Crystal record: Be2SnZn2S5 (Imm2)

This crystal was modelled from Cd2SnZn2Te5 (Imm2; itself made from PbCd4Te5 by substitution) by replacing Cd by Be, then replacing Te by S.

The geometry is from HSE06 (our DFT code, 420 eV cutoff) under symmetry constraints. Values from r2SCAN (our DFT code) and the machine-learned potential PET-OMat-S+D3(BJ) follow a separate relaxation.

Computing times, on virtual CPUs of a shared AMD EPYC server
Method | k-points | One run
HSE06 (our DFT code) | 6×6×6 | 84 s on 4 CPUs
HSE06 (VASP) | 4×4×4 | not given
r2SCAN (our DFT code) | 6×6×6 | 90 s on 1 CPU
MGGAC (VASP) | 6×6×6 | not given
mBJ (VASP) | 6×6×6 | not given
HISS (our DFT code) | 4×4×4 | 74 s on 2 CPUs
PET-OMat-S+D3(BJ) | n/a | under 1 s on 1 CPU
One run is the wall time to compute the 10-atom cell from scratch, at fixed geometry with those k-points, plus any analysis of its bands, orbitals and charges, which differs between methods. Semilocal runs correct the energies, forces and stresses of HSE06 (VASP) for a coarse k-mesh, and a single run's time leaves them out.

The formation energy's elemental references include the S8 molecule.

The crystal is orthorhombic (Imm2). Its primitive cell in JSON:
{"lattice_angstrom": [[-3.6701, 0.0, 0.0], [0.0, 0.0, -5.0102], [1.8351, -10.4197, -2.5051]], "species": ["Zn", "Zn", "Be", "Be", "Sn", "S", "S", "S", "S", "S"], "fractional": [[0.3807, 0.618, 0.7613], [0.6193, 0.3793, 0.2387], [0.7879, 0.1974, 0.5757], [0.2121, 0.7731, 0.4243], [0.0, 0.9604, 0.0], [0.8731, 0.9, 0.7461], [0.2902, 0.4273, 0.5805], [0.7098, 0.0078, 0.4195], [0.1269, 0.6461, 0.2539], [0.5, 0.3408, 0.0]]}

Method | Band gap (eV) | Formation energy (eV/atom) | Volume per atom (Å³) | Harmonic-mean electron mass (m_e)
HSE06 | 0.75 | −0.822 | 19.16 | n/a
r2SCAN | 0.45 | −0.861 | 19.09 | 0.441
PET-OMat-S+D3(BJ) | n/a | −0.809 | 18.53 | n/a

In HSE06 the gap is indirect; the valence edge is mainly S p and Sn s; the conduction edge is mainly Sn p and S p. PBEsol in our DFT code disagrees on the band gap, giving 0.00 eV.

At 0 K, PBEsol in our DFT code finds it unstable against strain.